Computed properties of Rb2TeO4 (I4/mmm)

The starting structure is a calculated one from the Open Quantum Materials Database.

How was it computed?
We optimised the atoms and lattice with plane-wave HSE06 in VASP, keeping the symmetry. We then ran LAK (VASP) on the result. For comparison we relaxed it with r2SCAN (VASP) and the machine-learned potential MACE-MPA-0.

Computing times, on virtual CPUs of a shared Intel Xeon server
Method | k-points | One run
HSE06 (VASP) | 4×4×4 | 5.1 min on 8 CPUs
r2SCAN (VASP) | 6×6×6 | 1.7 min on 1 CPU
LAK (VASP) | 6×6×6 | 2.6 min on 1 CPU
mBEEF (VASP) | 6×6×6 | 1.9 min on 1 CPU
PBEsol0 (VASP) | 3×3×3 | 2.9 min on 1 CPU
MACE-MPA-0 | n/a | under 1 s on 1 CPU
One run is the wall time to compute the 7-atom cell from scratch, at fixed geometry with those k-points, plus any analysis of its bands, orbitals and charges, which differs between methods. Semilocal runs correct the energies, forces and stresses of HSE06 (VASP) for a coarse k-mesh, and a single run's time leaves them out.

Spin-orbit coupling is left out of the properties listed below, though the crystal holds Te. The HSE06 k-mesh is coarse, which can put its gap about 0.05 eV off.

Where are the atoms?
data_Rb2TeO4
_symmetry_space_group_name_H-M 'I4/mmm'
_symmetry_Int_Tables_number 139
_cell_length_a 3.986
_cell_length_b 3.986
_cell_length_c 14.275
_cell_angle_alpha 90
_cell_angle_beta 90
_cell_angle_gamma 90
loop_
_atom_site_label
_atom_site_fract_x
_atom_site_fract_y
_atom_site_fract_z
O1 0 0.5 0
O2 0 0 0.1293
Rb1 0 0 0.3416
Te1 0 0 0

Te has 6 O at 1.85 to 1.99 Å.

What is known of its stability?
At 0 K, PBEsol in the program Quantum ESPRESSO finds no imaginary vibration at the zone centre.

What does the calculation predict?
Property | HSE06 | r2SCAN | MACE-MPA-0 | LAK
Band gap (eV) | 2.93 | 1.78 | n/a | 2.07
Formation energy (eV/atom) | −1.366 | −1.545 | −1.477 | n/a
Volume per atom (Å³) | 16.20 | 16.11 | 17.12 | n/a
Bulk modulus (GPa) | n/a | n/a | 55 | n/a
Harmonic-mean electron mass (m_e) | n/a | 0.699 | n/a | 0.633
Harmonic-mean hole mass (m_e) | n/a | 2.35 | n/a | 2.31

In HSE06 the gap is indirect; the valence edge is mainly O p; the conduction edge is mainly O p and Te s. In VASP, PBEsol gives a band gap of 1.13 eV (while in Quantum ESPRESSO it gives 1.02 eV). PBEsol in the program Quantum ESPRESSO disagrees on the band gap, giving 1.02 eV.